Relaxed structures from a DFT study of S on O's site in SiO2 (P3221)

They can include metastable forms and reference structures, such as a clean host or a free molecule. Learned potentials proposed many of the starting structures, and made any amorphous part.

A periodic cell (O107SSi54, charge -2), relaxed in r2SCAN:
162
Lattice="7.3794 -4.2605 -10.8317 0 8.521 -10.8317 7.3794 4.2605 10.8317" pbc="T T T"
O 5.761 5.197 -18.909
O 8.761 5.303 -17.33
O 5.755 3.623 -16.865
Si 6.253 2.239 -16.245
O 7.728 2.44 -15.62
O 7.623 5.997 -15.061
Si 11.098 6.342 -14.458
Si 8.718 1.986 -14.431
Si 6.166 6.252 -14.399
O 10.588 4.955 -13.812
O 8.204 0.625 -13.75
O 5.723 4.842 -13.744
O 8.765 3.141 -13.299
O 11.204 7.455 -13.285
O 6.323 7.336 -13.199
Si 9.687 4.293 -12.653
Si 7.238 -0.012 -12.619
Si 4.741 4.236 -12.622
O 6.28 1.125 -11.995
O 3.816 5.388 -11.981
O 8.754 5.408 -11.959
O 8.156 -0.634 -11.454
O 10.663 3.661 -11.532
O 5.651 3.607 -11.44
O 3.219 7.889 -11.441
O 8.186 7.918 -11.431
O 13.076 7.911 -11.447
Si 6.152 2.213 -10.803
Si 3.758 6.506 -10.823
Si 8.698 6.529 -10.795
Si 8.609 -2.015 -10.737
O 5.222 6.74 -10.18
O 10.162 6.755 -10.164
O 7.599 2.458 -10.133
O 10.129 1.782 -9.769
O 5.094 1.69 -9.704
O 12.627 5.983 -9.69
O 7.608 -2.417 -9.558
O 2.774 5.991 -9.646
O 7.688 6.017 -9.642
Si 3.61 2.015 -9.109
Si 8.698 1.969 -9.049
Si 1.302 6.217 -9.031
Si 6.219 6.241 -9.01
Si 11.203 6.306 -9.009
Si 6.201 -1.887 -8.761
O 8.308 0.548 -8.431
O 5.695 4.855 -8.377
O 3.228 9.119 -8.369
O 8.155 9.101 -8.433
O 10.67 4.948 -8.319
O 3.81 3.079 -7.897
O 8.818 3.118 -7.914
O 1.368 7.336 -7.868
O 11.355 7.484 -7.936
O 6.284 7.362 -7.849
Si 7.195 -0.145 -7.43
S 4.472 -0.802 -7.308
Si 4.755 4.192 -7.235
Si 9.711 4.26 -7.219
Si 2.307 8.47 -7.211
Si 7.24 8.517 -7.239
Si 12.158 8.625 -7.103
O 6.512 1.197 -6.744
O 11.224 1.128 -6.58
O 3.816 5.327 -6.572
O 8.739 5.373 -6.57
O 13.671 5.377 -6.578
O 6.3 9.65 -6.583
O 11.054 9.451 -6.296
O 8.028 -0.746 -6.145
O 5.69 3.574 -6.074
O 10.631 3.627 -6.051
O 3.276 7.834 -6.084
O 8.18 7.887 -6.085
O 0.783 3.638 -6.027
Si 1.336 2.212 -5.465
Si 6.259 2.17 -5.498
Si 8.61 -2.039 -5.409
Si 3.677 -1.908 -5.421
Si 11.15 2.241 -5.411
Si 3.788 6.46 -5.426
Si 8.72 6.523 -5.429
O 10.05 -1.689 -4.753
O 2.781 2.483 -4.788
O 12.61 2.47 -4.773
O 5.266 6.681 -4.823
O 10.197 6.714 -4.823
O 7.657 2.484 -4.739
O 5.126 -1.72 -4.632
O 5.218 1.616 -4.372
O 5.145 10.321 -4.308
O 10.136 1.752 -4.25
O 2.809 6.01 -4.221
O 12.646 5.997 -4.23
O 7.742 6.06 -4.228
O 10.205 10.205 -4.102
Si 3.798 1.946 -3.66
Si 8.679 1.994 -3.594
Si 13.646 1.984 -3.627
Si 11.171 6.239 -3.624
Si 6.263 6.255 -3.627
Si 8.732 10.519 -3.596
O 13.128 0.61 -2.962
O 5.81 4.866 -2.956
O 10.633 4.857 -2.99
O 8.153 9.137 -2.958
O 8.174 0.608 -2.938
O 3.232 0.657 -2.883
O 3.943 3.111 -2.54
O 13.701 3.12 -2.48
O 6.234 7.406 -2.497
O 11.2 7.352 -2.455
O 8.766 3.118 -2.432
O 8.717 11.651 -2.42
Si 2.269 0.006 -1.763
Si 7.24 -0.012 -1.773
Si 12.176 0.045 -1.785
Si 4.825 4.248 -1.835
Si 9.703 4.272 -1.799
Si 7.172 8.547 -1.844
O 6.292 1.136 -1.155
O 3.887 5.414 -1.226
O 8.776 5.446 -1.192
O 6.23 9.7 -1.224
O 1.315 1.109 -1.066
O 11.317 1.234 -1.132
O 5.701 3.633 -0.626
O 10.64 3.684 -0.631
O 8.047 7.927 -0.648
Si 3.791 6.532 -0.059
Si 6.227 2.249 0.017
Si 8.672 6.577 -0.034
Si 6.23 10.776 -0.022
Si 11.212 2.337 0.064
O 10.133 6.977 0.522
O 7.684 2.482 0.645
O 5.223 6.779 0.633
O 7.7 10.967 0.613
O 2.733 2.479 0.666
O 12.652 2.637 0.711
O 10.148 1.757 1.134
O 7.67 6.044 1.114
O 5.205 1.744 1.165
Si 3.746 1.981 1.814
Si 8.704 1.999 1.818
Si 6.232 6.256 1.788
O 10.124 5.031 2.168
O 5.677 4.871 2.403
O 8.154 9.1 2.445
O 3.842 3.092 2.985
O 8.721 3.062 3.003
O 6.291 7.347 2.98
Si 4.783 4.249 3.597
Si 9.774 4.183 3.632
Si 7.234 8.486 3.628
O 8.786 5.447 4.158
O 5.74 3.647 4.747
O 9.953 3.588 5.239
Si 6.231 2.257 5.411
O 7.641 2.437 6.122
O 7.712 5.997 6.556

A periodic cell (O47SSi24, charge -2), relaxed in r2SCAN:
72
Lattice="-4.9196 -8.521 0 -9.8392 0 0 0 0 -10.8317" pbc="T T T"
Si -6.048 -2.092 -10.817
Si -11.042 -2.091 -10.717
Si -3.562 -5.901 -10.605
O -6.929 -6.222 -10.419
O -11.758 -6 -10.324
O -4.597 -2.082 -10.153
O -9.569 -1.776 -10.124
O -7.115 -2.518 -9.671
O -4.545 -6.88 -9.642
O -9.382 -6.724 -9.616
O -2.108 -2.701 -9.568
O -3.795 -4.565 -9.497
Si -6.047 -6.726 -9.13
Si -10.893 -6.478 -9.078
Si -3.694 -2.928 -9.009
Si -8.531 -2.226 -8.983
O -6.666 -8.12 -8.557
O -11.469 -7.842 -8.422
O -9.03 -3.577 -8.264
O -10.898 -5.378 -7.888
O -3.486 -1.498 -7.905
O -8.421 -1.063 -7.86
S -6.438 -5.347 -7.633
Si -2.66 -0.251 -7.377
Si -12.445 -8.384 -7.258
Si -9.952 -4.301 -7.165
Si -4.904 -3.901 -7.238
O -8.54 -7.616 -6.706
O -13.39 -7.221 -6.661
O -10.831 -3.19 -6.415
O -5.944 -2.925 -6.383
O -9.079 -5.072 -6.053
O -3.985 -4.674 -6.074
O -1.646 -0.667 -6.15
O -6.633 -0.404 -6.023
Si -8.615 -6.525 -5.516
Si -3.637 -6.122 -5.469
Si -1.145 -1.977 -5.371
Si -6.063 -1.742 -5.33
O -7.212 -6.356 -4.768
O -12.046 -6.004 -4.731
O -4.6 -1.433 -4.72
O -9.583 -1.643 -4.638
O -9.663 -6.984 -4.374
O -4.676 -6.676 -4.345
O -2.211 -2.455 -4.254
O -7.068 -2.199 -4.146
Si -6.118 -6.6 -3.631
Si -11.014 -6.546 -3.616
Si -3.67 -2.179 -3.634
Si -8.529 -2.073 -3.48
O -4.369 -3.546 -3.171
O -8.956 -3.51 -2.885
O -6.477 -7.969 -2.834
O -11.55 -7.84 -2.844
O -10.758 -5.351 -2.565
O -6.169 -5.362 -2.599
O -3.515 -1.198 -2.372
O -8.515 -0.994 -2.289
Si -5.165 -4.267 -1.948
Si -9.907 -4.23 -1.795
Si -2.585 -0.055 -1.728
Si -12.45 -8.401 -1.599
O -8.521 -7.427 -1.216
O -6.099 -3.186 -1.189
O -10.887 -3.144 -1.125
O -4.073 -4.945 -1.032
O -13.289 -7.267 -0.912
O -8.977 -4.901 -0.653
O -6.497 -0.66 -0.599
O -1.76 -0.705 -0.515
Si -8.463 -6.306 -0.049

A periodic cell (O107SSi54, charge -2), relaxed in r2SCAN:
162
Lattice="7.3794 -4.2605 -10.8317 0 8.521 -10.8317 7.3794 4.2605 10.8317" pbc="T T T"
O 8.776 5.465 -17.516
O 5.629 3.667 -16.916
Si 6.226 2.316 -16.285
O 7.675 2.669 -15.668
O 7.648 6.133 -15.238
Si 8.604 2.039 -14.498
Si 6.238 6.273 -14.48
Si 11.134 6.171 -14.448
O 7.918 0.676 -14.013
O 10.623 4.797 -13.771
O 5.828 4.864 -13.798
O 8.717 3.079 -13.266
O 11.176 7.306 -13.298
O 6.333 7.377 -13.302
Si 7.127 -0.032 -12.779
Si 4.885 4.225 -12.642
Si 9.663 4.206 -12.601
O 6.177 1.05 -12.04
O 3.948 5.368 -11.994
O 8.738 5.397 -12.018
O 8.224 -0.683 -11.861
O 5.812 3.56 -11.495
O 3.29 7.89 -11.489
O 8.188 7.909 -11.502
O 13.001 7.871 -11.476
O 10.543 3.601 -11.398
Si 3.785 6.511 -10.858
Si 8.685 6.519 -10.854
Si 6.246 2.129 -10.833
Si 13.542 6.513 -10.798
Si 11.098 2.231 -10.725
Si 8.752 -1.624 -10.605
O 7.687 2.155 -10.161
O 5.22 6.747 -10.16
O 10.143 6.761 -10.216
O 5.139 1.747 -9.712
O 2.742 5.987 -9.736
O 7.685 6.043 -9.679
O 7.758 -2.592 -9.643
O 12.567 6.027 -9.606
O 8.622 -0.276 -9.522
O 10.216 1.681 -9.528
Si 6.266 -2.401 -9.126
Si 1.308 6.252 -9.053
Si 8.638 1.355 -9.023
Si 3.746 2.041 -8.989
Si 11.08 6.225 -9.006
Si 6.237 6.267 -9.01
O 13.006 9.014 -8.48
O 10.529 4.835 -8.441
O 3.333 9.073 -8.409
O 8.216 9.127 -8.406
O 5.737 4.896 -8.329
O 8.73 2.891 -7.939
O 1.401 7.376 -7.895
O 6.307 7.41 -7.87
O 3.909 3.11 -7.788
O 11.105 7.344 -7.832
S 5.863 -0.957 -7.698
Si 7.492 0.359 -7.259
Si 9.594 4.071 -7.339
Si 2.324 8.544 -7.266
Si 12.067 8.515 -7.261
Si 4.787 4.306 -7.164
Si 7.3 8.503 -7.226
O 11.127 1.024 -6.574
O 8.713 5.245 -6.6
O 3.796 5.46 -6.617
O 13.72 5.45 -6.605
O 11.144 9.659 -6.578
O 6.425 9.653 -6.519
O 6.514 1.351 -6.382
O 10.632 3.577 -6.169
O 8.406 -0.471 -6.146
O 8.245 7.798 -6.128
O 3.154 -0.614 -6.031
O 0.773 3.638 -6.038
O 3.198 7.94 -6.036
O 5.667 3.794 -5.911
Si 8.721 -1.919 -5.53
Si 11.107 2.213 -5.484
Si 8.691 6.389 -5.468
Si 3.701 -2 -5.405
Si 1.275 2.249 -5.381
Si 3.714 6.544 -5.417
Si 6.267 2.44 -5.259
O 12.601 2.382 -4.896
O 10.162 -1.855 -4.798
O 2.751 2.47 -4.777
O 10.132 6.627 -4.776
O 5.167 6.748 -4.751
O 5.127 -1.773 -4.706
O 7.67 2.778 -4.536
O 10.125 1.814 -4.26
O 2.69 6.015 -4.284
O 7.645 5.991 -4.298
O 12.632 6.015 -4.292
O 5.226 1.85 -4.167
O 5.226 10.204 -4.244
O 10.077 10.309 -4.226
Si 13.539 1.954 -3.651
Si 3.738 2.03 -3.565
Si 11.185 6.233 -3.619
Si 6.21 6.251 -3.619
Si 8.716 2.08 -3.53
Si 8.665 10.626 -3.513
O 13.011 0.579 -2.988
O 8.161 0.666 -2.985
O 3.225 0.665 -2.906
O 5.715 4.891 -2.914
O 10.708 4.868 -2.907
O 8.139 9.236 -2.878
O 13.486 3.13 -2.561
O 6.312 7.399 -2.488
O 11.283 7.397 -2.5
O 3.787 3.195 -2.442
O 8.737 11.745 -2.362
O 8.876 3.093 -2.286
Si 7.246 0.01 -1.827
Si 12.077 -0.043 -1.824
Si 4.756 4.275 -1.758
Si 7.189 8.544 -1.778
Si 2.274 0.141 -1.677
Si 9.801 4.275 -1.712
O 6.307 1.138 -1.165
O 11.076 1.082 -1.225
O 3.846 5.43 -1.117
O 8.869 5.435 -1.093
O 6.202 9.632 -1.115
O 1.429 1.26 -0.974
O 5.708 3.621 -0.617
O 10.739 3.648 -0.562
O 8.112 7.906 -0.616
Si 6.281 2.249 0.009
Si 11.191 2.188 -0.04
Si 8.682 6.559 0.054
O 12.722 2.237 0.412
O 3.001 2.407 0.523
O 7.779 2.481 0.577
O 7.636 10.988 0.648
O 5.219 6.783 0.664
O 10.097 6.895 0.742
O 5.391 1.718 1.247
O 10.225 1.765 1.195
O 7.663 6.005 1.179
Si 3.866 1.935 1.767
Si 8.739 1.991 1.785
Si 6.204 6.263 1.828
O 5.697 4.884 2.491
O 10.512 4.95 2.466
O 8.201 9.124 2.452
O 3.889 3.019 2.972
O 8.732 3.111 2.951
O 6.301 7.392 2.981
Si 4.75 4.205 3.616
Si 9.623 4.274 3.626
Si 7.247 8.53 3.614
O 8.66 5.39 4.281
O 5.685 3.609 4.798
Si 6.241 2.253 5.461
O 7.648 2.593 6.158
O 7.661 6.018 6.623

A periodic cell (O47SSi24, charge -2), relaxed in r2SCAN:
72
Lattice="-4.9196 -8.521 0 -9.8392 0 0 0 0 -10.8317" pbc="T T T"
Si -6.098 -2.101 -10.766
Si -8.406 -6.212 -10.718
O -11.914 -6.25 -10.328
O -9.491 -1.745 -10.202
O -6.947 -5.938 -10.134
O -4.673 -1.756 -10.106
O -2.151 -2.504 -9.773
O -4.597 -6.895 -9.721
O -9.448 -6.653 -9.551
O -7.13 -2.64 -9.638
Si -10.976 -6.539 -9.05
Si -8.572 -2.291 -8.989
Si -3.565 -2.27 -9.015
Si -5.921 -6.268 -8.816
O -11.429 -7.923 -8.351
O -3.987 -3.681 -8.426
O -6.448 -7.784 -8.276
O -9.322 -3.547 -8.328
O -11.139 -5.349 -7.972
O -8.392 -1.16 -7.861
O -3.389 -1.086 -7.94
Si -5.145 -4.421 -7.438
Si -7.474 -8.428 -7.212
Si -10.289 -4.21 -7.204
Si -7.481 -0.003 -7.207
S -7.205 -5.247 -7.126
O -5.654 -2.903 -6.798
O -13.367 -7.405 -6.59
O -11.233 -3.03 -6.625
O -8.581 -7.489 -6.497
O -4.217 -4.931 -6.134
O -6.59 -0.596 -6.005
O -1.669 -0.535 -5.987
O -9.635 -4.867 -5.888
Si -8.605 -6.136 -5.53
Si -5.985 -2.022 -5.525
Si -3.741 -6.286 -5.441
Si -1.246 -1.967 -5.412
O -9.564 -1.908 -4.869
O -12.206 -6.075 -4.621
O -4.663 -1.722 -4.645
O -7.375 -5.876 -4.458
O -7.082 -2.674 -4.5
O -9.642 -6.809 -4.373
O -4.86 -6.827 -4.402
O -2.179 -2.42 -4.167
Si -8.482 -2.372 -3.763
Si -11.012 -6.546 -3.632
Si -6.217 -6.526 -3.59
Si -3.647 -2.246 -3.524
O -6.698 -7.939 -2.97
O -8.961 -3.695 -2.984
O -11.412 -7.931 -2.887
O -4.132 -3.668 -2.936
O -8.363 -1.196 -2.657
O -10.877 -5.407 -2.473
O -5.917 -5.514 -2.363
O -3.594 -1.179 -2.303
Si -7.513 -0.088 -1.851
Si -9.911 -4.298 -1.826
Si -5.001 -4.349 -1.752
Si -2.629 -0.008 -1.74
O -13.423 -7.496 -1.241
O -10.82 -3.119 -1.198
O -5.947 -3.231 -1.078
O -8.418 -7.394 -1.007
O -4.005 -4.964 -0.653
O -1.589 -0.62 -0.677
O -8.989 -4.893 -0.639
O -6.689 -0.774 -0.638
Si -13.443 -6.407 -0.025
Si -10.935 -2.003 -0.034

A periodic cell (O47SSi24, charge +2), relaxed in HSE06:
72
Lattice="-4.9196 -8.521 0 -9.8392 0 0 0 0 -10.8317" pbc="T T T"
Si -3.674 -6.113 -10.777
Si -10.896 -2.192 -10.679
O -7.178 -6.201 -10.539
O -4.539 -1.658 -10.312
O -12.054 -5.939 -10.139
O -9.589 -6.846 -9.816
O -6.902 -2.608 -9.846
O -9.525 -2.165 -9.8
O -2.196 -2.677 -9.654
O -4.745 -6.304 -9.54
Si -6.29 -6.504 -9.283
Si -10.963 -6.457 -9.086
Si -3.621 -2.201 -9.114
Si -8.194 -2.34 -8.977
O -4.312 -3.499 -8.418
O -11.469 -7.735 -8.271
O -6.618 -7.722 -8.33
O -10.658 -5.219 -8.079
O -8.3 -3.908 -8.103
O -3.49 -1.081 -7.969
O -8.05 -1.287 -7.805
S -7.012 -4.981 -7.696
Si -7.55 -8.482 -7.222
Si -12.342 -8.465 -7.141
Si -9.807 -4.309 -7.121
Si -5.127 -3.912 -7.131
O -10.485 -2.917 -6.802
O -13.548 -7.525 -6.652
O -8.557 -7.446 -6.517
O -4.461 -5.084 -6.318
O -5.797 -2.749 -6.328
O -1.627 -0.58 -6.138
O -9.177 -4.997 -5.85
O -6.505 -0.329 -5.875
Si -3.811 -6.362 -5.54
Si -10.882 -1.946 -5.535
Si -8.701 -6.443 -5.256
Si -5.98 -1.657 -5.138
O -12.185 -6.013 -4.978
O -9.55 -1.63 -4.709
O -7.287 -6.237 -4.555
O -2.183 -2.667 -4.65
O -4.534 -1.458 -4.474
O -4.755 -6.791 -4.332
O -9.817 -6.904 -4.213
O -7.063 -2.23 -4.107
Si -11.278 -6.444 -3.703
Si -3.443 -2.362 -3.679
Si -6.121 -6.6 -3.51
Si -8.568 -2.143 -3.53
O -4.121 -3.755 -3.232
O -9.047 -3.596 -3.041
O -11.899 -7.69 -2.904
O -6.409 -7.983 -2.755
O -11.152 -5.168 -2.73
O -5.996 -5.398 -2.45
O -2.989 -1.576 -2.362
O -8.62 -1.119 -2.283
Si -10.022 -4.309 -1.979
Si -5 -4.238 -1.962
Si -12.63 -8.451 -1.694
Si -2.366 -0.269 -1.681
O -5.846 -2.993 -1.378
O -8.511 -7.861 -1.184
O -9.138 -5.275 -1.057
O -10.74 -3.224 -1.048
O -13.568 -7.433 -0.863
O -4.053 -4.796 -0.772
O -6.62 -0.561 -0.671
O -1.444 -0.728 -0.418
Si -8.665 -6.562 -0.27
Si -5.959 -1.938 -0.179

A periodic cell (O47SSi24, charge +1, net moment 1 μB), relaxed in HSE06:
72
Lattice="-4.9196 -8.521 0 -9.8392 0 0 0 0 -10.8317" pbc="T T T"
O -7.057 -6.183 -10.359
O -11.984 -6.034 -10.244
O -4.628 -1.794 -10.21
O -9.509 -1.731 -10.133
O -9.522 -6.736 -9.678
O -2.135 -2.502 -9.738
O -4.579 -6.742 -9.645
O -7.063 -2.555 -9.641
Si -6.099 -6.724 -9.208
Si -10.994 -6.5 -9.058
Si -3.579 -2.263 -9.094
Si -8.506 -2.244 -8.983
O -6.565 -8.009 -8.395
O -11.497 -7.87 -8.386
O -4.059 -3.67 -8.422
O -9.033 -3.619 -8.32
O -10.96 -5.354 -7.927
O -3.534 -1.187 -7.893
O -8.385 -1.138 -7.817
S -6.614 -5.212 -7.719
Si -12.427 -8.457 -7.208
Si -10.03 -4.257 -7.215
Si -2.625 -0.056 -7.214
Si -4.902 -4.026 -7.121
O -8.476 -7.408 -6.617
O -13.415 -7.318 -6.63
O -10.963 -3.113 -6.585
O -5.747 -2.815 -6.549
O -9.152 -4.938 -6.045
O -4.134 -4.859 -6.017
O -1.702 -0.633 -6.037
O -6.588 -0.438 -5.975
Si -8.598 -6.315 -5.421
Si -3.627 -6.277 -5.402
Si -1.176 -2.019 -5.4
Si -6.017 -1.789 -5.323
O -7.127 -6.058 -4.805
O -9.556 -1.778 -4.777
O -12.026 -6.039 -4.747
O -4.604 -1.559 -4.605
O -9.577 -6.828 -4.259
O -4.671 -6.781 -4.292
O -2.192 -2.539 -4.264
O -7.069 -2.441 -4.298
Si -11.013 -6.532 -3.59
Si -6.122 -6.546 -3.632
Si -8.527 -2.26 -3.632
Si -3.605 -2.266 -3.547
O -6.637 -7.925 -2.983
O -8.998 -3.668 -3.013
O -4.199 -3.664 -3.018
O -11.536 -7.896 -2.922
O -10.913 -5.376 -2.47
O -6.046 -5.425 -2.478
O -8.48 -1.16 -2.456
O -3.443 -1.277 -2.297
Si -5.107 -4.286 -1.838
Si -9.949 -4.247 -1.847
Si -7.553 -0.031 -1.788
Si -2.584 -0.032 -1.777
O -8.544 -7.461 -1.205
O -6.034 -3.156 -1.163
O -10.824 -3.061 -1.198
O -13.429 -7.424 -1.147
O -9.034 -4.905 -0.688
O -4.159 -4.908 -0.682
O -6.635 -0.66 -0.62
O -1.597 -0.547 -0.599
Si -8.582 -6.316 -0.084
Si -13.441 -6.266 -0.037
Si -10.93 -1.969 -0.018
Si -6.093 -2.041 -0.003

A periodic cell (O47SSi24), relaxed in HSE06:
72
Lattice="-4.9196 -8.521 0 -9.8392 0 0 0 0 -10.8317" pbc="T T T"
Si -6.078 -2.025 -10.822
O -7.014 -6.278 -10.417
O -11.975 -6.057 -10.244
O -4.619 -1.782 -10.187
O -9.513 -1.696 -10.143
O -9.508 -6.75 -9.696
O -7.083 -2.498 -9.654
O -2.137 -2.507 -9.726
O -4.578 -6.759 -9.625
Si -6.107 -6.676 -9.142
Si -10.973 -6.513 -9.066
Si -3.581 -2.284 -9.061
Si -8.518 -2.216 -8.985
O -6.591 -8.063 -8.472
O -11.476 -7.88 -8.383
O -4.05 -3.69 -8.423
O -9.094 -3.569 -8.342
O -10.94 -5.369 -7.937
O -3.531 -1.209 -7.861
O -8.4 -1.109 -7.816
S -6.592 -5.252 -7.714
Si -12.421 -8.445 -7.203
Si -10.027 -4.256 -7.225
Si -4.968 -4.104 -7.167
Si -2.599 -0.054 -7.244
O -8.463 -7.436 -6.604
O -13.381 -7.287 -6.625
O -10.975 -3.139 -6.566
O -5.74 -2.829 -6.568
O -9.15 -4.936 -6.058
O -1.665 -0.632 -6.065
O -4.068 -4.788 -6.022
O -6.592 -0.454 -5.977
Si -8.584 -6.315 -5.442
Si -3.633 -6.217 -5.419
Si -1.175 -2.018 -5.411
Si -6.013 -1.82 -5.355
O -9.557 -1.787 -4.773
O -12.041 -6.014 -4.725
O -7.175 -6.039 -4.724
O -4.617 -1.573 -4.603
O -9.599 -6.833 -4.302
O -4.687 -6.745 -4.321
O -7.068 -2.453 -4.312
O -2.188 -2.519 -4.263
Si -11.009 -6.523 -3.602
Si -6.121 -6.535 -3.62
Si -8.517 -2.26 -3.638
Si -3.61 -2.272 -3.559
O -6.603 -7.929 -2.969
O -8.986 -3.657 -2.994
O -4.181 -3.668 -2.999
O -11.533 -7.882 -2.925
O -10.884 -5.378 -2.469
O -6.024 -5.427 -2.452
O -8.46 -1.154 -2.466
O -3.45 -1.272 -2.317
Si -9.924 -4.256 -1.829
Si -5.086 -4.289 -1.813
Si -7.542 -0.02 -1.79
Si -2.588 -0.032 -1.789
O -8.568 -7.468 -1.242
O -10.808 -3.083 -1.167
O -13.424 -7.427 -1.14
O -6.007 -3.151 -1.145
O -8.996 -4.921 -0.688
O -4.138 -4.914 -0.664
O -6.603 -0.65 -0.641
O -1.617 -0.574 -0.618
Si -8.54 -6.341 -0.089
Si -13.452 -6.284 -0.005
Si -10.938 -1.97 -0.004

A periodic cell (O47SSi24, charge -1, net moment 1 μB), relaxed in HSE06:
72
Lattice="-4.9196 -8.521 0 -9.8392 0 0 0 0 -10.8317" pbc="T T T"
Si -11.002 -2.06 -10.767
Si -6.054 -2.022 -10.831
O -6.849 -6.288 -10.436
O -11.789 -5.995 -10.377
O -4.623 -1.721 -10.158
O -9.555 -1.807 -10.115
O -9.396 -6.677 -9.673
O -7.073 -2.508 -9.683
O -4.409 -6.321 -9.601
O -2.205 -2.527 -9.626
Si -5.92 -7.018 -9.226
Si -10.886 -6.458 -9.125
Si -3.674 -2.316 -8.989
Si -8.494 -2.231 -8.985
O -7.122 -8.12 -8.643
O -11.443 -7.817 -8.451
O -4.249 -3.725 -8.475
O -8.962 -3.58 -8.255
O -10.905 -5.319 -7.982
O -8.388 -1.047 -7.898
O -3.691 -1.382 -7.671
S -6.473 -5.691 -7.574
Si -12.387 -8.403 -7.279
Si -2.779 -0.105 -7.257
Si -9.973 -4.264 -7.21
Si -5.082 -4.244 -7.19
O -13.295 -7.257 -6.621
O -10.915 -3.127 -6.579
O -8.612 -7.543 -6.479
O -5.934 -3.017 -6.549
O -1.666 -0.609 -6.176
O -4.019 -4.738 -6.055
O -6.577 -0.511 -6.09
O -9.175 -4.983 -6.014
Si -1.175 -1.966 -5.472
Si -8.621 -6.362 -5.39
Si -3.625 -6.173 -5.442
Si -6.075 -1.884 -5.426
O -9.581 -1.719 -4.779
O -12.061 -5.962 -4.678
O -4.65 -1.594 -4.745
O -7.232 -6.065 -4.641
O -4.704 -6.724 -4.373
O -2.2 -2.452 -4.328
O -7.113 -2.379 -4.284
O -9.632 -6.85 -4.233
Si -3.643 -2.221 -3.666
Si -11.043 -6.518 -3.564
Si -6.106 -6.539 -3.605
Si -8.571 -2.207 -3.62
O -4.229 -3.613 -3.126
O -9.059 -3.598 -2.975
O -11.606 -7.881 -2.932
O -6.544 -7.938 -2.931
O -5.959 -5.422 -2.451
O -10.861 -5.411 -2.413
O -3.514 -1.2 -2.436
O -8.533 -1.115 -2.432
Si -5.011 -4.259 -1.871
Si -12.505 -8.52 -1.761
Si -9.896 -4.293 -1.775
Si -2.585 -0.056 -1.797
O -8.515 -7.484 -1.193
O -13.411 -7.391 -1.073
O -5.928 -3.153 -1.141
O -10.845 -3.22 -1.045
O -3.895 -4.812 -0.861
O -8.857 -4.937 -0.726
O -6.612 -0.67 -0.667
O -1.656 -0.722 -0.669
Si -8.377 -6.337 -0.052
Si -13.324 -6.139 -0.036

A periodic cell (O47SSi24, charge +1, net moment 1 μB), relaxed in DD-RSH-CAM:
72
Lattice="-4.9196 -8.521 0 -9.8392 0 0 0 0 -10.8317" pbc="T T T"
O -7.112 -6.222 -10.325
O -12.042 -6.038 -10.195
O -4.69 -1.819 -10.157
O -9.57 -1.746 -10.078
O -2.198 -2.475 -9.791
O -9.583 -6.725 -9.736
O -4.631 -6.735 -9.692
O -7.126 -2.541 -9.688
Si -6.119 -6.723 -9.218
Si -11.006 -6.467 -9.063
Si -3.596 -2.24 -9.094
Si -8.52 -2.216 -8.98
O -6.553 -7.966 -8.361
O -4.032 -3.615 -8.372
O -11.481 -7.797 -8.335
O -9.014 -3.55 -8.261
O -10.905 -5.301 -7.986
O -8.338 -1.087 -7.871
O -3.507 -1.139 -7.945
S -6.568 -5.183 -7.756
Si -12.397 -8.447 -7.209
Si -9.997 -4.253 -7.215
Si -2.602 -0.058 -7.221
Si -4.854 -4.022 -7.1
O -13.375 -7.355 -6.579
O -8.42 -7.436 -6.578
O -10.929 -3.166 -6.532
O -5.684 -2.849 -6.482
O -9.136 -4.993 -6.097
O -4.101 -4.91 -6.058
O -1.694 -0.697 -6.093
O -6.565 -0.488 -6.025
Si -8.61 -6.336 -5.424
Si -3.642 -6.301 -5.392
Si -1.203 -2.048 -5.404
Si -6.031 -1.804 -5.319
O -7.188 -6.07 -4.753
O -12.086 -6.069 -4.689
O -9.633 -1.793 -4.721
O -4.68 -1.559 -4.531
O -7.139 -2.419 -4.361
O -9.635 -6.815 -4.312
O -4.737 -6.759 -4.341
O -2.271 -2.525 -4.325
Si -11.019 -6.508 -3.587
Si -6.143 -6.52 -3.63
Si -8.548 -2.229 -3.638
Si -3.627 -2.245 -3.546
O -8.98 -3.601 -2.962
O -4.194 -3.614 -2.969
O -6.622 -7.868 -2.936
O -11.502 -7.837 -2.862
O -6.014 -5.386 -2.522
O -10.865 -5.328 -2.526
O -8.433 -1.106 -2.516
O -3.385 -1.251 -2.34
Si -5.085 -4.294 -1.835
Si -9.916 -4.245 -1.846
Si -7.517 -0.029 -1.79
Si -2.552 -0.033 -1.778
O -8.514 -7.513 -1.168
O -13.376 -7.47 -1.096
O -5.994 -3.21 -1.108
O -10.773 -3.1 -1.142
O -9.013 -4.971 -0.746
O -4.149 -4.976 -0.734
O -6.619 -0.728 -0.675
O -1.571 -0.592 -0.642
Si -8.599 -6.351 -0.094
Si -13.454 -6.294 -0.036
Si -6.109 -2.072 -0.001
Si -10.943 -1.988 -0.014
